Relaxed structures: Ge7Sn

In Ge7Sn, one Sn atom in 4 was replaced by P or Bi. All runs used one cell of 32 atoms, in which the atoms and the lattice relaxed.

P substituting for Sn in Ge7Sn (P3m1), 1 in 4, relaxed in PBEsol:
{"group": "P3m1", "cell": {"a": 8.156, "c": 13.268}, "sites": [["Ge", "1a", 0, 0, 0.091], ["Ge", "1a", 0, 0, 0.4058], ["Ge", "1a", 0, 0, 0.5891], ["Ge", "1b", "1/3", "2/3", 0.6464], ["Ge", "1b", "1/3", "2/3", 0.8307], ["Ge", "1c", "2/3", "1/3", 0.163], ["Ge", "1c", "2/3", "1/3", 0.3493], ["Ge", "3d", 0.1657, 0.3314, 0.3471], ["Ge", "3d", 0.1661, 0.3322, 0.1589], ["Ge", "3d", 0.3175, 0.1587, 0.8379], ["Ge", "3d", 0.3293, 0.1646, 0.65], ["Ge", "3d", 0.5001, 0.0003, 0.4059], ["Ge", "3d", 0.5002, 0.0004, 0.1055], ["Ge", "3d", 0.5002, 0.0004, 0.5919], ["P", "1a", 0, 0, 0.9042], ["Sn", "3d", 0.0043, 0.5021, 0.9096]]}
